Relaxed structures: In4Ga4As3Sb5

The amount of Se in In4Ga4As3Sb5 was varied, by putting it in place of one Sb atom (site 1 of 4) in cells of 32 and 16 atoms. In each cell the atoms and the lattice relaxed.

In4Ga4As3Sb5 (Cm), relaxed in PBEsol (our DFT code):
{"group": "Cm", "cell": {"a": 17.361, "b": 8.695, "c": 6.165, "beta": 90.01}, "sites": [["As", "2a", 0.4948, 0, 0.7702], ["As", "4b", 0.3771, 0.2446, 0.2315], ["Ga", "4b", 0.257, 0.2503, 0.0117], ["Ga", "4b", 0.4938, 0.2387, 0.9965], ["In", "2a", 0.1191, 0.5, 0.5287], ["In", "2a", 0.1236, 0, 0.4996], ["In", "2a", 0.3765, 0.5, 0.4653], ["In", "2a", 0.3793, 0, 0.4902], ["Sb", "2a", 0.2527, 0, 0.768], ["Sb", "2a", 0.2551, 0.5, 0.766], ["Sb", "2a", 0.4956, 0.5, 0.7678], ["Sb", "4b", 0.1238, 0.2571, 0.2323]]}

In4Ga4As3Sb5 (Cm), relaxed in r2SCAN+D3(BJ)-ATM (our DFT code):
{"group": "Cm", "cell": {"a": 17.343, "b": 8.691, "c": 6.166, "beta": 90.0}, "sites": [["As", "2a", 0.4948, 0, 0.7708], ["As", "4b", 0.3771, 0.2447, 0.2312], ["Ga", "4b", 0.2571, 0.2503, 0.0115], ["Ga", "4b", 0.4937, 0.2388, 0.9965], ["In", "2a", 0.119, 0.5, 0.5282], ["In", "2a", 0.1237, 0, 0.4996], ["In", "2a", 0.3764, 0.5, 0.4654], ["In", "2a", 0.3794, 0, 0.4899], ["Sb", "2a", 0.2529, 0, 0.7685], ["Sb", "2a", 0.2549, 0.5, 0.7664], ["Sb", "2a", 0.4956, 0.5, 0.7678], ["Sb", "4b", 0.1237, 0.2568, 0.2325]]}

In4Ga4As3Sb5 (Cm), relaxed in HSE06 (our DFT code):
{"group": "Cm", "cell": {"a": 17.392, "b": 8.732, "c": 6.18, "beta": 90.03}, "sites": [["As", "2a", 0.4952, 0, 0.7699], ["As", "4b", 0.3769, 0.245, 0.2324], ["Ga", "4b", 0.2567, 0.2503, 0.0104], ["Ga", "4b", 0.4937, 0.2391, 0.9966], ["In", "2a", 0.1194, 0.5, 0.5262], ["In", "2a", 0.1239, 0, 0.4988], ["In", "2a", 0.3766, 0.5, 0.4667], ["In", "2a", 0.3794, 0, 0.4904], ["Sb", "2a", 0.2529, 0, 0.768], ["Sb", "2a", 0.2549, 0.5, 0.7661], ["Sb", "2a", 0.4961, 0.5, 0.7673], ["Sb", "4b", 0.1236, 0.2564, 0.234]]}

In4Ga4As3Sb5 (Cm), relaxed in LDA (CP2K):
{"group": "Cm", "cell": {"a": 17.229, "b": 8.627, "c": 6.119, "beta": 90.01}, "sites": [["As", "2a", 0.495, 0, 0.7702], ["As", "4b", 0.377, 0.2448, 0.2314], ["Ga", "4b", 0.2567, 0.2503, 0.0114], ["Ga", "4b", 0.494, 0.2393, 0.9965], ["In", "2a", 0.1193, 0.5, 0.5274], ["In", "2a", 0.1238, 0, 0.5003], ["In", "2a", 0.3763, 0.5, 0.4665], ["In", "2a", 0.3794, 0, 0.4903], ["Sb", "2a", 0.2529, 0, 0.768], ["Sb", "2a", 0.2548, 0.5, 0.7661], ["Sb", "2a", 0.4957, 0.5, 0.7673], ["Sb", "4b", 0.1237, 0.2566, 0.2327]]}

Se substituting for Sb (site 1 of 4) in In4Ga4As3Sb5 (Cm), 10% Se, relaxed in r2SCAN (our DFT code):
32
Lattice="-8.6853 -4.3638 -0.0035 0.0069 -8.7363 6.1991 -0.0017 8.736 6.1986" pbc="T T T"
Ga -4.444 -2.206 0.056
Sb -2.138 -2.278 1.429
As -6.539 -2.168 1.41
In -6.544 -4.371 2.894
In -6.63 -0.02 3.009
In -2.177 -0.024 3.078
In -2.057 -4.361 3.305
Sb -4.367 -8.756 4.737
Sb -4.428 0.023 4.739
As -8.561 -8.709 4.779
Sb -8.636 -4.384 4.753
Sb -4.434 -4.366 4.761
As -8.634 -0.018 4.779
Se -4.431 4.369 4.776
Ga -8.566 -10.785 6.179
Ga -8.566 -6.642 6.2
Ga -8.568 -2.11 6.174
Ga -8.572 2.084 6.151
Ga -4.46 -6.566 6.265
Ga -4.462 -2.168 6.265
Ga -4.443 2.21 6.254
As -6.528 -2.132 7.644
As -6.54 2.174 7.595
Sb -2.137 2.281 7.637
As -6.523 -6.595 7.657
Sb -2.162 -6.5 7.656
Sb -2.165 -2.238 7.664
In -6.527 -4.359 9.103
In -6.57 0.029 9.205
In -2.115 0.024 9.275
In -2.116 -4.374 9.481
Sb -8.587 -4.344 10.98

Se substituting for Sb (site 1 of 4) in In4Ga4As3Sb5 (Cm), 10% Se, relaxed in PBEsol (our DFT code):
32
Lattice="-8.6478 -4.344 -0.0039 0.0092 -8.701 6.1694 -0.0037 8.7008 6.1692" pbc="T T T"
Ga -4.423 -2.203 0.05
Sb -2.129 -2.278 1.422
As -6.511 -2.158 1.405
In -6.522 -4.352 2.879
In -6.603 -0.02 2.995
In -2.17 -0.026 3.054
In -2.047 -4.342 3.302
Sb -4.337 -8.721 4.711
Sb -8.605 -4.365 4.731
Sb -4.422 -4.347 4.738
Sb -4.406 0.025 4.714
As -8.515 -8.668 4.755
As -8.597 -0.019 4.756
Se -4.418 4.353 4.75
Ga -8.532 -2.102 6.146
Ga -8.539 2.075 6.12
Ga -8.53 -10.735 6.15
Ga -8.528 -6.611 6.174
Ga -4.439 -6.54 6.234
Ga -4.442 -2.157 6.235
Ga -4.422 2.209 6.219
As -6.493 -6.567 7.625
Sb -2.151 -6.468 7.617
Sb -2.155 -2.234 7.626
As -6.5 -2.122 7.612
As -6.513 2.168 7.559
Sb -2.128 2.283 7.601
In -6.498 -4.339 9.066
In -6.535 0.033 9.16
In -2.1 0.026 9.22
In -2.111 -4.357 9.442
Sb -8.555 -4.322 10.932

Se substituting for Sb (site 1 of 4) in In4Ga4As3Sb5 (Cm), 10% Se, relaxed in HSE06 (our DFT code) (doubtful: the k-mesh, or the interpolation on it, may be too coarse):
32
Lattice="-8.6976 -4.369 -0.0065 0.0064 -8.7417 6.1983 0.0031 8.7411 6.1973" pbc="T T T"
Ga -4.45 -2.206 0.055
Sb -2.141 -2.273 1.433
As -6.553 -2.17 1.414
In -6.554 -4.374 2.9
In -6.634 -0.019 3.014
In -2.177 -0.023 3.082
In -2.06 -4.367 3.29
Sb -4.377 -8.757 4.734
Sb -8.649 -4.386 4.748
Sb -4.432 -4.371 4.749
Sb -4.427 0.018 4.735
As -8.583 -8.725 4.768
As -8.652 -0.013 4.765
Se -4.423 4.372 4.765
Ga -8.587 -10.802 6.179
Ga -8.581 -6.65 6.195
Ga -8.574 -2.111 6.171
Ga -8.583 2.085 6.153
Ga -4.466 -6.567 6.261
Ga -4.461 -2.175 6.259
Ga -4.439 2.209 6.251
As -6.53 -2.141 7.644
As -6.544 2.172 7.599
Sb -2.131 2.273 7.637
As -6.534 -6.598 7.654
Sb -2.171 -6.509 7.657
Sb -2.166 -2.234 7.661
In -6.521 -4.365 9.11
In -6.577 0.022 9.208
In -2.117 0.022 9.279
In -2.119 -4.374 9.466
Sb -8.596 -4.354 10.969

Se substituting for Sb (site 1 of 4) in In4Ga4As3Sb5 (Cm), 10% Se, relaxed in LDA (CP2K):
32
Lattice="-8.584 -4.3074 -0.0032 0.0088 -8.6278 6.1226 -0.0041 8.6275 6.1222" pbc="T T T"
Ga -4.387 -2.182 0.05
Sb -2.114 -2.255 1.412
As -6.463 -2.14 1.395
In -6.47 -4.315 2.865
In -6.554 -0.019 2.976
In -2.155 -0.025 3.033
In -2.035 -4.305 3.267
As -8.458 -8.595 4.72
Sb -4.309 -8.647 4.675
Sb -8.542 -4.328 4.692
Sb -4.384 -4.311 4.701
As -8.536 -0.018 4.721
Sb -4.374 0.023 4.677
Se -4.381 4.316 4.714
Ga -8.472 -10.651 6.105
Ga -8.471 -6.551 6.129
Ga -8.474 -2.089 6.101
Ga -8.481 2.065 6.076
Ga -4.401 -6.485 6.185
Ga -4.403 -2.14 6.186
Ga -4.386 2.188 6.171
As -6.464 2.15 7.503
Sb -2.113 2.258 7.544
As -6.445 -6.51 7.566
Sb -2.136 -6.417 7.561
Sb -2.14 -2.212 7.57
As -6.451 -2.106 7.552
In -6.443 -4.303 9.005
In -6.49 0.031 9.094
In -2.089 0.025 9.155
In -2.096 -4.32 9.365
Sb -8.492 -4.286 10.845

Se substituting for Sb (site 1 of 4) in In4Ga4As3Sb5 (Cm), 20% Se, relaxed in r2SCAN (our DFT code) (doubtful):
16
Lattice="-0.0044 0 -6.1662 0 8.7919 0 8.649 -4.396 0.0063" pbc="T T T"
Ga 4.216 2.189 -6.144
Ga 4.216 6.603 -6.144
Sb 6.487 -2.122 -4.718
Sb 6.487 2.122 -4.718
As 2.16 2.218 -4.743
As 2.16 6.574 -4.743
In 2.153 0 -3.258
In 2.062 4.396 -3.182
In 6.513 4.396 -3.108
In 6.538 0 -2.881
Sb 4.263 4.396 -1.453
Sb 0.074 0 -1.395
Se 4.24 0 -1.409
As 0.064 4.396 -1.392
Ga 0.115 2.299 -0.002
Ga 0.115 6.492 -0.002

Se substituting for Sb (site 1 of 4) in In4Ga4As3Sb5 (Cm), 20% Se, relaxed in PBEsol (our DFT code):
16
Lattice="-0.005 0 -6.1381 0 8.7305 0 8.6365 -4.3653 0.007" pbc="T T T"
Ga 4.212 2.168 -6.11
Ga 4.212 6.562 -6.11
Sb 6.479 -2.098 -4.701
Sb 6.479 2.097 -4.701
As 2.156 2.2 -4.72
As 2.156 6.531 -4.72
In 2.144 0 -3.231
In 2.063 4.365 -3.168
In 6.502 4.365 -3.104
In 6.525 0 -2.854
Sb 4.261 4.365 -1.455
Sb 0.06 0 -1.39
Se 4.228 0 -1.405
As 0.071 4.365 -1.392
Ga 0.116 2.284 0
Ga 0.116 6.446 0

Se substituting for Sb (site 1 of 4) in In4Ga4As3Sb5 (Cm), 20% Se, relaxed in r2SCAN+D3(BJ)-ATM (our DFT code):
16
Lattice="-0.004 0 -6.0977 0 8.8634 0 8.541 -4.4317 0.0057" pbc="T T T"
Sb 6.405 -2.134 -4.653
Sb 6.405 2.134 -4.653
As 2.137 2.231 -4.677
As 2.137 6.632 -4.677
In 2.116 0 -3.231
In 2.037 4.432 -3.165
In 6.433 4.432 -3.089
In 6.451 0 -2.847
Sb 0.071 0 -1.356
Se 4.181 0 -1.362
As 0.07 4.432 -1.364
Sb 4.208 4.432 -1.42
Ga 4.168 2.207 0.001
Ga 0.117 2.319 -0.03
Ga 0.117 6.544 -0.03
Ga 4.168 6.656 0.001

Se substituting for Sb (site 1 of 4) in In4Ga4As3Sb5 (Cm), 20% Se, relaxed in MS-B86bl (VASP):
16
Lattice="0.002 0 -6.2193 0 8.8268 0 8.7023 -4.4134 -0.0027" pbc="T T T"
Ga 4.244 2.171 -6.175
Ga 4.244 6.656 -6.175
Sb 6.541 -2.138 -4.759
Sb 6.541 2.138 -4.759
As 2.163 2.224 -4.784
As 2.163 6.602 -4.784
In 2.157 0 -3.29
In 2.106 4.413 -3.207
In 6.533 4.413 -3.121
In 6.601 0 -2.928
Sb 0.069 0 -1.423
Se 4.279 0 -1.434
As 0.08 4.413 -1.423
Sb 4.293 4.413 -1.442
Ga 0.107 2.307 -0.033
Ga 0.107 6.52 -0.033

Se substituting for Sb (site 1 of 4) in In4Ga4As3Sb5 (Cm), 20% Se, relaxed in HSE06 (our DFT code) (doubtful: the k-mesh, or the interpolation on it, may be too coarse):
16
Lattice="-0.0032 0 -6.1777 0 8.8073 0 8.6458 -4.4037 0.0046" pbc="T T T"
Ga 4.218 2.189 -6.152
Ga 4.218 6.618 -6.152
Sb 6.489 -2.129 -4.719
Sb 6.489 2.128 -4.719
As 2.158 2.219 -4.742
As 2.158 6.589 -4.742
In 2.15 0 -3.262
In 2.059 4.404 -3.19
In 6.507 4.404 -3.113
In 6.539 0 -2.9
Sb 4.258 4.404 -1.458
Sb 0.071 0 -1.403
Se 4.246 0 -1.425
As 0.062 4.404 -1.402
Ga 0.114 2.302 -0.007
Ga 0.114 6.506 -0.007

Se substituting for Sb (site 1 of 4) in In4Ga4As3Sb5 (Cm), 20% Se, relaxed in LDA (CP2K):
16
Lattice="-0.0043 0 -6.0917 0 8.6632 0 8.5672 -4.3316 0.0061" pbc="T T T"
Ga 4.182 2.154 -6.066
Ga 4.182 6.509 -6.066
Sb 6.427 -2.086 -4.665
Sb 6.427 2.086 -4.665
As 2.139 2.183 -4.684
As 2.139 6.48 -4.684
In 2.135 0 -3.203
In 2.046 4.332 -3.141
In 6.449 4.332 -3.076
In 6.472 0 -2.843
Sb 0.063 0 -1.384
Se 4.198 0 -1.394
As 0.067 4.332 -1.381
Sb 4.226 4.332 -1.444
Ga 0.109 2.262 0
Ga 0.109 6.402 0
